Sb4PI (P4mm)

The starting structure is that of Ta2Se (P4/nmm), with Se replaced by equal parts of P and I and Ta replaced by Sb in one ordered arrangement.

How was it computed?
Quantum ESPRESSO relaxed the cell in rev-vdW-DF2, with GBRV 1.5 ultrasoft PBE pseudopotentials, cutoffs of 50 Ry for the orbitals and 400 Ry for the density, and Gaussian smearing of 0.1 eV. A copy was also relaxed with optB88-vdW (VASP).

Computing times, on virtual CPUs of a shared server
Method | k-points | One run
rev-vdW-DF2 (Quantum ESPRESSO) | 10×10×3 | 1.8 min on 8 CPUs
optB88-vdW (VASP) | 10×10×3 | not given
r2SCAN (GPAW) | 10×10×3 | not given
One run is the wall time to compute the 6-atom cell from scratch, at fixed geometry with those k-points, plus any analysis of its bands, orbitals and charges, which differs between methods.

A machine-learned potential finds that this structure, once disturbed, distorts and gains at least 35 meV per atom. Relaxed with rev-vdW-DF2 (VASP) in place of rev-vdW-DF2 (Quantum ESPRESSO), this cell has proportions that differ by 2%, so its geometry is uncertain. The density of states is a broadened average over interpolated bands, and can be 20% or more from the value at the Fermi level itself. The formation energy's elemental references include the I2 molecule and orthorhombic P.

Where are the atoms?
data_Sb4PI
_symmetry_space_group_name_H-M 'P4mm'
_symmetry_Int_Tables_number 99
_cell_length_a 3.873
_cell_length_b 3.873
_cell_length_c 12.046
_cell_angle_alpha 90
_cell_angle_beta 90
_cell_angle_gamma 90
loop_
_atom_site_label
_atom_site_fract_x
_atom_site_fract_y
_atom_site_fract_z
P1 0.5 0.5 0.3122
Sb1 0.5 0.5 0.7871
Sb2 0 0 0.3302
Sb3 0 0 0.9058
Sb4 0.5 0.5 0.0992
I1 0 0 0.5655

What is known of its stability?
In rev-vdW-DF2 it is unstable against its elements.

What does the calculation predict?
Property | rev-vdW-DF2 | optB88-vdW
Formation energy (eV/atom) | 0.123 | n/a
Volume per atom (Å³) | 30.12 | 31.03
Density of states at E_F (states/eV per atom) | 0.49 | 0.50

It has no band gap in rev-vdW-DF2, and the states at the Fermi level are mainly Sb p.